Relaxed structures: NbWMo

Films of NbWMo with (010) faces were cut to different thicknesses. Each has the bulk's composition, and bare surfaces. Indices refer to the conventional cell of the ordered crystal (Fmm2). The in-plane lattice was held at the bulk's, and all atoms relaxed.

The (010) surface of NbWMo (Fmm2), 4.5 Å film, relaxed in LDA (VASP):
6
Lattice="6.8849 -0.0001 0 -0.7246 3.0746 0 0 0 15.2436" pbc="T T F"
Nb 2.186 0.515 6.462
W -0.343 1.542 6.642
Mo 3.955 2.555 6.64
W 0.019 0.005 8.602
Mo 4.317 1.017 8.604
Nb 1.824 2.052 8.782

The (010) surface of NbWMo (Fmm2), 6.7 Å film, relaxed in LDA (VASP):
9
Lattice="6.8849 -0.0001 0 -0.7246 3.0746 0 0 0 17.4873" pbc="T T F"
Nb 2.173 0.512 6.449
W 6.485 1.528 6.596
Mo 4.025 2.571 6.598
Mo 4.349 1.025 8.744
Nb 1.822 2.052 8.744
W 6.15 3.072 8.744
W 6.485 1.528 10.892
Mo 4.025 2.571 10.889
Nb 2.173 0.512 11.039

The (010) surface of NbWMo (Fmm2), 9.0 Å film, relaxed in LDA (VASP):
12
Lattice="6.8849 -0.0001 0 -0.7246 3.0746 0 0 0 19.7309" pbc="T T F"
Nb 2.17 0.511 6.482
W 6.482 1.528 6.608
Mo 4.026 2.572 6.607
Mo 4.366 1.029 8.742
Nb 1.821 2.052 8.733
W 6.138 3.069 8.745
Nb 2.184 0.515 10.998
W 6.501 1.532 10.986
Mo 4.003 2.566 10.989
Mo 4.389 1.034 13.124
W 6.119 3.065 13.123
Nb 1.808 2.049 13.249

The (010) surface of NbWMo (Fmm2), 11.2 Å film, relaxed in LDA (VASP):
15
Lattice="6.8849 -0.0001 0 -0.7246 3.0746 0 0 0 21.9745" pbc="T T F"
Nb 2.17 0.511 6.482
W 6.48 1.527 6.616
Mo 4.027 2.572 6.612
Mo 4.364 1.029 8.741
Nb 1.821 2.052 8.738
W 6.138 3.069 8.746
Nb 2.184 0.515 10.987
W 6.483 1.528 10.987
Mo 4.023 2.571 10.987
Mo 4.364 1.029 13.234
Nb 1.821 2.052 13.236
W 6.138 3.069 13.228
W 6.48 1.527 15.359
Mo 4.027 2.572 15.362
Nb 2.17 0.511 15.493
